Relaxed structures: TiPtTe4

In TiPtTe4, every Ti atom was replaced by V or Hf. Each began in the structure of TiPtTe4, and the atoms and the lattice relaxed within its symmetry.

TiPtTe4 (P2/m), unstable to distortion according to a learned potential, relaxed in vdW-DF2 (VASP):
{"group": "P2/m", "cell": {"a": 6.57, "b": 4.094, "c": 7.017, "beta": 90.09}, "sites": [["Pt", "1a", 0, 0, 0], ["Te", "2m", 0.2505, 0, 0.6673], ["Te", "2n", 0.2375, 0.5, 0.1623], ["Ti", "1f", 0, 0.5, 0.5]]}

VPtTe4 (P2/m), spin-polarized, unstable to distortion according to a learned potential, relaxed in r2SCAN+D3(BJ) (VASP):
{"group": "P2/m", "cell": {"a": 5.797, "b": 3.875, "c": 6.889, "beta": 90.61}, "sites": [["Pt", "1a", 0, 0, 0], ["Te", "2m", 0.264, 0, 0.3301], ["Te", "2n", 0.2496, 0.5, 0.8369], ["V", "1f", 0, 0.5, 0.5]]}

VPtTe4 (P2/m), spin-polarized, unstable to distortion according to a learned potential, relaxed in vdW-DF2 (VASP):
{"group": "P2/m", "cell": {"a": 6.342, "b": 4.035, "c": 7.111, "beta": 90.69}, "sites": [["Pt", "1a", 0, 0, 0], ["Te", "2m", 0.2501, 0, 0.3356], ["Te", "2n", 0.2398, 0.5, 0.8353], ["V", "1f", 0, 0.5, 0.5]]}

VPtTe4 (P2/m), spin-polarized, unstable to distortion according to a learned potential, relaxed in LDA (SIESTA):
{"group": "P2/m", "cell": {"a": 5.767, "b": 3.845, "c": 6.722, "beta": 90.18}, "sites": [["Pt", "1a", 0, 0, 0], ["Te", "2m", 0.2684, 0, 0.336], ["Te", "2n", 0.2582, 0.5, 0.8319], ["V", "1f", 0, 0.5, 0.5]]}

HfPtTe4 (P2/m), unstable to distortion according to a learned potential, relaxed in vdW-DF2 (VASP):
{"group": "P2/m", "cell": {"a": 6.779, "b": 4.17, "c": 7.085, "beta": 90.46}, "sites": [["Hf", "1f", 0, 0.5, 0.5], ["Pt", "1a", 0, 0, 0], ["Te", "2m", 0.2544, 0, 0.6749], ["Te", "2n", 0.2353, 0.5, 0.1517]]}

HfPtTe4 (P2/m), held on the lattice of TiPtTe4, relaxed in r2SCAN+D3(BJ) (VASP):
{"group": "P2/m", "cell": {"a": 6.051, "b": 3.944, "c": 6.748, "beta": 90.5}, "sites": [["Hf", "1f", 0, 0.5, 0.5], ["Pt", "1a", 0, 0, 0], ["Te", "2m", 0.2825, 0, 0.6749], ["Te", "2n", 0.2524, 0.5, 0.1489]]}

HfPtTe4 (P2/m), held on the lattice of TiPtTe4, relaxed in rev-vdW-DF2 (VASP):
{"group": "P2/m", "cell": {"a": 5.991, "b": 3.949, "c": 6.756, "beta": 90.54}, "sites": [["Hf", "1f", 0, 0.5, 0.5], ["Pt", "1a", 0, 0, 0], ["Te", "2m", 0.2929, 0, 0.669], ["Te", "2n", 0.2569, 0.5, 0.1482]]}

HfPtTe4 (P2/m), held on the lattice of TiPtTe4, relaxed in vdW-DF2 (VASP):
{"group": "P2/m", "cell": {"a": 6.572, "b": 4.092, "c": 7.018, "beta": 90.08}, "sites": [["Hf", "1f", 0, 0.5, 0.5], ["Pt", "1a", 0, 0, 0], ["Te", "2m", 0.2655, 0, 0.6725], ["Te", "2n", 0.2442, 0.5, 0.1514]]}

HfPtTe4 (P2/m), held on the lattice of TiPtTe4, relaxed in LDA (SIESTA):
{"group": "P2/m", "cell": {"a": 5.978, "b": 3.893, "c": 6.572, "beta": 91.06}, "sites": [["Hf", "1f", 0, 0.5, 0.5], ["Pt", "1a", 0, 0, 0], ["Te", "2m", 0.2925, 0, 0.6702], ["Te", "2n", 0.2628, 0.5, 0.1518]]}
